Relaxed structures: BiAlO3

The amount of V in BiAlO3 was varied, by putting it in place of one Al atom in cells of 70, 40 and 20 atoms. In each cell the atoms and the lattice relaxed.

V substituting for Al in BiAlO3 (R3c), 7.14% V, spin-polarized, relaxed in r2SCAN:
{"group": "R3", "cell": {"a": 14.257, "c": 13.387}, "sites": [["Al", "3a", 0, 0, 0.7212], ["Al", "9b", 0.0472, 0.8098, 0.888], ["Al", "9b", 0.0485, 0.8092, 0.3891], ["Al", "9b", 0.1423, 0.4271, 0.721], ["Al", "9b", 0.1425, 0.4289, 0.2218], ["Bi", "3a", 0, 0, 0.4973], ["Bi", "3a", 0, 0, 0.9983], ["Bi", "9b", 0.0472, 0.8094, 0.6637], ["Bi", "9b", 0.0479, 0.8069, 0.1647], ["Bi", "9b", 0.142, 0.4267, 0.9982], ["Bi", "9b", 0.143, 0.429, 0.4972], ["O", "9b", 0.0071, 0.8901, 0.7917], ["O", "9b", 0.014, 0.3867, 0.2928], ["O", "9b", 0.0151, 0.4993, 0.4587], ["O", "9b", 0.0256, 0.4205, 0.7925], ["O", "9b", 0.044, 0.9092, 0.2952], ["O", "9b", 0.0556, 0.6999, 0.4592], ["O", "9b", 0.0621, 0.1973, 0.9585], ["O", "9b", 0.0732, 0.2312, 0.4598], ["O", "9b", 0.0871, 0.722, 0.9593], ["O", "9b", 0.1089, 0.0053, 0.6252], ["O", "9b", 0.1242, 0.0427, 0.1237], ["O", "9b", 0.1582, 0.8145, 0.293], ["O", "9b", 0.183, 0.7484, 0.6246], ["O", "9b", 0.1992, 0.1292, 0.4593], ["V", "3a", 0, 0, 0.2217]]}

V substituting for Al in BiAlO3 (R3c), 7.14% V, spin-polarized, relaxed in PBEsol:
{"group": "R3", "cell": {"a": 14.231, "c": 13.273}, "sites": [["Al", "3a", 0, 0, 0.7208], ["Al", "9b", 0.0474, 0.8098, 0.888], ["Al", "9b", 0.0487, 0.809, 0.3887], ["Al", "9b", 0.1422, 0.4271, 0.7207], ["Al", "9b", 0.143, 0.429, 0.2213], ["Bi", "3a", 0, 0, 0.493], ["Bi", "3a", 0, 0, 0.9949], ["Bi", "9b", 0.0477, 0.81, 0.6598], ["Bi", "9b", 0.048, 0.8074, 0.1604], ["Bi", "9b", 0.1421, 0.4268, 0.9939], ["Bi", "9b", 0.1433, 0.4291, 0.4933], ["O", "9b", 0.0042, 0.8884, 0.7934], ["O", "9b", 0.0136, 0.3835, 0.294], ["O", "9b", 0.0172, 0.4977, 0.4603], ["O", "9b", 0.0267, 0.424, 0.7939], ["O", "9b", 0.0474, 0.9121, 0.2954], ["O", "9b", 0.0525, 0.6979, 0.4609], ["O", "9b", 0.061, 0.1937, 0.9605], ["O", "9b", 0.0743, 0.2343, 0.4612], ["O", "9b", 0.091, 0.7244, 0.9609], ["O", "9b", 0.1079, 0.0022, 0.6265], ["O", "9b", 0.1256, 0.046, 0.1261], ["O", "9b", 0.1568, 0.8107, 0.2943], ["O", "9b", 0.1806, 0.7495, 0.626], ["O", "9b", 0.1948, 0.1266, 0.4603], ["V", "3a", 0, 0, 0.2222]]}

V substituting for Al in BiAlO3 (R3c), 12.5% V, spin-polarized, relaxed in r2SCAN:
{"group": "R3", "cell": {"a": 10.805, "c": 13.408}, "sites": [["Al", "3a", 0, 0, 0.2792], ["Al", "9b", 0.0005, 0.5004, 0.2781], ["Al", "9b", 0.1668, 0.334, 0.1115], ["Bi", "3a", 0, 0, 0.0024], ["Bi", "3a", 0, 0, 0.5025], ["Bi", "9b", 0.0009, 0.5005, 0.0019], ["Bi", "9b", 0.1681, 0.8307, 0.8353], ["O", "9b", 0.065, 0.3928, 0.709], ["O", "9b", 0.0653, 0.6723, 0.2066], ["O", "9b", 0.0665, 0.1717, 0.208], ["O", "9b", 0.067, 0.8872, 0.7051], ["O", "9b", 0.1077, 0.6705, 0.7074], ["O", "9b", 0.1079, 0.4341, 0.2086], ["O", "9b", 0.1607, 0.0994, 0.3744], ["O", "9b", 0.165, 0.0592, 0.876], ["V", "3a", 0, 0, 0.7787]]}

V substituting for Al in BiAlO3 (R3c), 12.5% V, spin-polarized, relaxed in PBEsol:
{"group": "R3", "cell": {"a": 10.781, "c": 13.283}, "sites": [["Al", "3a", 0, 0, 0.2793], ["Al", "9b", 0.0001, 0.5, 0.2785], ["Al", "9b", 0.1668, 0.3338, 0.1119], ["Bi", "3a", 0, 0, 0.0059], ["Bi", "3a", 0, 0, 0.5071], ["Bi", "9b", 0.0016, 0.501, 0.0063], ["Bi", "9b", 0.1678, 0.8307, 0.8396], ["O", "9b", 0.0615, 0.3892, 0.7076], ["O", "9b", 0.0616, 0.6713, 0.205], ["O", "9b", 0.0626, 0.8839, 0.7049], ["O", "9b", 0.0637, 0.1716, 0.2064], ["O", "9b", 0.1108, 0.6702, 0.7053], ["O", "9b", 0.1116, 0.4379, 0.2077], ["O", "9b", 0.1612, 0.1027, 0.3729], ["O", "9b", 0.1649, 0.0549, 0.8736], ["V", "3a", 0, 0, 0.7781]]}

V substituting for Al in BiAlO3 (R3c), 25% V, spin-polarized, relaxed in r2SCAN:
20
Lattice="2.7126 4.6984 0 -5.4252 0 0 2.7126 -1.5661 8.9748" pbc="T T T"
Bi 0 0 0.035
O -2.95 -0.056 0.572
O -1.188 2.171 0.572
O 1.426 2.583 0.572
Al -2.713 1.566 1.498
Bi 0 3.132 2.28
O -1.523 0.607 2.784
O 1.287 1.015 2.784
O -2.477 3.076 2.784
Al 0 0 3.715
Bi 2.713 1.566 4.49
O 1.397 -0.509 4.998
O -0.257 1.464 4.998
O 1.573 3.743 4.998
V 0 3.132 5.997
Bi 0 0 6.745
O -2.454 -0.02 7.324
O 1.21 2.135 7.324
O 3.957 2.583 7.324
Al 2.713 1.566 8.275

V substituting for Al in BiAlO3 (R3c), 25% V, spin-polarized, relaxed in PBEsol:
20
Lattice="2.7043 4.684 0 -5.4086 0 0 2.7043 -1.5613 8.8827" pbc="T T T"
Bi 0 0 0.089
O -2.979 -0.053 0.542
O -1.169 2.13 0.542
O 1.444 2.606 0.542
Al -2.704 1.561 1.491
Bi 0 3.123 2.312
O -1.534 0.57 2.738
O 1.261 1.044 2.738
O -2.431 3.071 2.738
Al 0 0 3.683
Bi 2.704 1.561 4.513
O 1.418 -0.482 4.937
O -0.292 1.469 4.937
O 1.578 3.697 4.937
V 0 3.123 5.931
Bi 0 0 6.742
O -2.417 -0.02 7.217
O 1.191 2.103 7.217
O 3.93 2.601 7.217
Al 2.704 1.561 8.189
